Crystal record: Cs2SeF2Br4 (I4/mmm)

Cs2SeF2Br4 was built from Cs2SeF2Cl4 (I4/mmm) by replacing Cl by Br.

The geometry is from r2SCAN (our DFT code, 500 eV cutoff) under symmetry constraints. Single-point runs followed with the hybrid HSE06 (our DFT code). Values from PBEsol (our DFT code) follow a separate relaxation.

Computing times, on virtual CPUs of a shared AMD EPYC server
Method | k-points | One run
r2SCAN (our DFT code) | 5×5×5 | 41 s on 1 CPU
PBEsol (our DFT code) | 5×5×5 | 24 s on 1 CPU
r2SCAN+D3(BJ)-ATM (our DFT code) | 5×5×5 | 36 s on 1 CPU
rMS-RPBEl (VASP) | 5×5×5 | not given
DSH (VASP) | 3×3×3 | not given
HSE06 (our DFT code) | 3×3×3 | 59 s on 1 CPU
One run is the wall time to compute the 9-atom cell from scratch, at fixed geometry with those k-points, plus any analysis of its bands, orbitals and charges, which differs between methods. One run of DSH (VASP) leaves out the run for its permittivity.

A machine-learned potential finds that this structure, once disturbed, distorts and gains at least 11 meV per atom. The formation energy's elemental references include the Br2 molecule.

The crystal is tetragonal (I4/mmm). Its primitive cell in extended XYZ format, in Å:
9
Lattice="0 5.2779 -5.3197 0 5.2779 5.3197 5.3197 -5.2779 0" pbc="T T T"
F 0 1.91 0
F 0 8.646 0
Br 2.607 0 0
Br 2.713 5.278 0
Br 0 5.278 2.713
Br 0 5.278 -2.713
Se 0 0 0
Cs 2.66 2.639 -2.66
Cs 2.66 2.639 2.66

Cs has 8 Br at 3.75 Å; Se has 4 Br at 2.61 and 2 F at 1.91 Å.

At 0 K, r2SCAN finds it unstable, with imaginary vibration at the zone centre (down to 30i cm⁻¹).

Property | r2SCAN | HSE06 | PBEsol
Band gap (eV) | 2.17 | 2.65 | 1.97
Formation energy (eV/atom) | −1.572 | n/a | −1.494
Volume per atom (Å³) | 33.19 | n/a | 31.75
Harmonic-mean electron mass (m_e) | 0.671 | n/a | 0.588
Harmonic-mean hole mass (m_e) | 1.44 | n/a | 1.36
Long-wavelength refractive index | 1.81 | n/a | 1.90

In r2SCAN the gap is indirect; the valence edge is mainly Br p; the conduction edge is mainly Se p and Br p. rMS-RPBEl in the program VASP disagrees on the harmonic-mean hole mass, giving 2.67 m_e. The hybrid DSH in the program VASP disagrees on the band gap, giving 3.81 eV.